Mn2SbNbO6 (Cmcm)

The starting structure is that of Mg2BiVO6 (Cmcm), with Mg replaced by Mn, V replaced by Nb, and Bi replaced by Sb.

VASP relaxed the atoms and the lattice in PBE+U, with PBE PAW potentials (O, Mn_pv, Nb_pv, Sb), a 520 eV cutoff, Gaussian smearing of 0.05 eV, U = 3.9 eV on Mn d and 3×3×4 k-points along the computed cell's own vectors. r2SCAN was run once at that geometry, with no U, from the same starting spins. The spins are collinear and spin–orbit coupling is left out, so no moment has an orbital part. An atom's moment is the part within a sphere round it, so the atoms' moments needn't add up to the cell's. In a test, such moments on V to Ni lay typically 0.2 to 0.4 μB from measured ordered moments. In a test, a search of spin orders like the one below ended with antiparallel spins for three in four known antiferromagnets, and with parallel ones for seven in eight ferromagnets.

Computing times, on virtual CPUs of a shared Intel Xeon server
Method | k-points | Work | Runs | Total CPU time
PBE+U (VASP) | 3×3×4 | 1 cell of 20 atoms, relaxed | 6 | 79 min
r2SCAN (VASP) | 3×3×4 | 1 cell of 20 atoms, fixed geometry | 1 | 32 min
A total includes any relaxation, mostly from another method's geometry, and further runs for band edges, spin states, other properties or references, whose cells and meshes can differ.

The PBE+U formation energy is against the pure elements, each relaxed by the same method but with no U on Mn. It includes the fitted corrections of Wang et al. (2021) that the Materials Project uses: −0.687 eV for each O and −1.668 eV for each Mn. In a test on known compounds, such values lay typically 0.05 eV per atom from measured enthalpies, and over 0.18 in one case of ten. It doesn't show whether the crystal is stable against other compounds.

Property | Method and value
Net spin moment of the 20-atom cell | PBE+U gives 0.00 μB, r2SCAN gives 0.00 μB
Formation energy | PBE+U gives −2.297 eV/atom
Volume | PBE+U gives 15.99 Å³ per atom

In PBE+U the state given has antiparallel spins that cancel, and a gap at the computed k-points. Its spins started with sizes of 5 μB on Mn. The crystal was first relaxed from a start with parallel spins, and two other patterns of signs were then tried at that geometry. The lower lay 11 meV per atom of Mn below the first state, so it was relaxed in its turn and is the one given. The first had parallel spins, with a net moment of 20.00 μB for this cell. An order that wasn't tried may lie lower. The relaxation kept the symmetry of the atoms and their starting spins. Any distortions of under 0.02 Å were then averaged out.

The crystal is orthorhombic (Cmcm). Its 20-atom cell in JSON:
{"lattice_angstrom": [[4.1954, -6.7604, 0.0], [4.1954, 6.7604, 0.0], [0.0, 0.0, 5.636]], "species": ["O", "O", "O", "O", "O", "O", "O", "O", "O", "O", "O", "O", "Mn", "Mn", "Mn", "Mn", "Nb", "Nb", "Sb", "Sb"], "fractional": [[0.3974, 0.9602, 0.25], [0.6026, 0.0398, 0.75], [0.9602, 0.3974, 0.75], [0.0398, 0.6026, 0.25], [0.6139, 0.3861, 0.4875], [0.3861, 0.6139, 0.9875], [0.3861, 0.6139, 0.5125], [0.6139, 0.3861, 0.0125], [0.155, 0.155, 0.0], [0.845, 0.845, 0.5], [0.155, 0.155, 0.5], [0.845, 0.845, 0.0], [0.4001, 0.2166, 0.25], [0.5999, 0.7834, 0.75], [0.7834, 0.5999, 0.25], [0.2166, 0.4001, 0.75], [0.2979, 0.7021, 0.25], [0.7021, 0.2979, 0.75], [0.0715, 0.9285, 0.75], [0.9285, 0.0715, 0.25]]}

Spin moments in μB, in the same order of atoms:
PBE+U: 0.01 −0.01 −0.01 0.01 0.02 −0.02 −0.02 0.02 0.00 0.00 0.00 0.00 4.59 −4.59 4.59 −4.59 0.00 0.00 0.00 0.00
r2SCAN: 0.02 −0.02 −0.02 0.02 0.04 −0.04 −0.04 0.04 0.00 0.00 0.00 0.00 4.50 −4.50 4.50 −4.50 0.00 0.00 0.01 −0.01